Crystal record: Ti3Ta3Ru4Cu2 (P-3m1)

The starting structure is that of TiTaRu2 (Fm-3m), with 1/3 of the Ru replaced by Cu in one ordered arrangement.

The geometry is from PBE (420 eV cutoff) under symmetry constraints. Single-point runs followed with r2SCAN. Values from the machine-learned potential PET-OMAD-S follow a separate relaxation.

Computing times, on virtual CPUs of a shared Intel Xeon (Granite Rapids) server
Method | k-points | Work | Runs | Total CPU time
PBE | 7×3×1 or 8×8×3 | 4 cells of 12 to 36 atoms, relaxed, some with phonons and elastic constants | 67 | 2.4 h
r2SCAN | 7×3×1 or 8×8×3 | 4 cells of 12 to 36 atoms, fixed geometry | 11 | 45 min
PET-OMAD-S | n/a | 4 cells of 12 to 36 atoms, relaxed, some with phonons and elastic constants | 76 | 0.4 min
This crystal was computed as one of a series. A total includes any relaxation, mostly from another method's geometry, and further runs for band edges, spin states, other properties or references, whose cells and meshes can differ.

The density of states is a broadened average over interpolated bands, and can be 20% or more from the value at the Fermi level itself.

Formation energy (eV/atom): PBE gives −0.360, PET-OMAD-S gives −0.325
Volume per atom (Å³): PBE gives 15.20, PET-OMAD-S gives 14.69
Bulk modulus (GPa): PBE gives 208, PET-OMAD-S gives 204
Density of states within 0.4 eV of E_F (states/eV per atom): PBE gives 0.62, r2SCAN gives 0.52
Shear modulus (GPa): PBE gives 67, PET-OMAD-S gives 43
Debye temperature from elasticity (K): PBE gives 333, PET-OMAD-S gives 265
Highest phonon at Γ (cm⁻¹): PBE gives 237, PET-OMAD-S gives 238

It has no band gap in PBE, and the states at the Fermi level are mainly Ti d and Ta d.

At 0 K, PBE finds no imaginary vibration at the zone centre.

Trigonal, P-3m1 (No. 164), with a = 4.403 Å, c = 10.860 Å
Ti 2d (1/3, 2/3, 0.1617), 1b (0, 0, 1/2)
Cu 2d (2/3, 1/3, 0.0838)
Ru 2c (0, 0, 0.2505), 2d (1/3, 2/3, 0.4185)
Ta 1a (0, 0, 0), 2d (2/3, 1/3, 0.3318)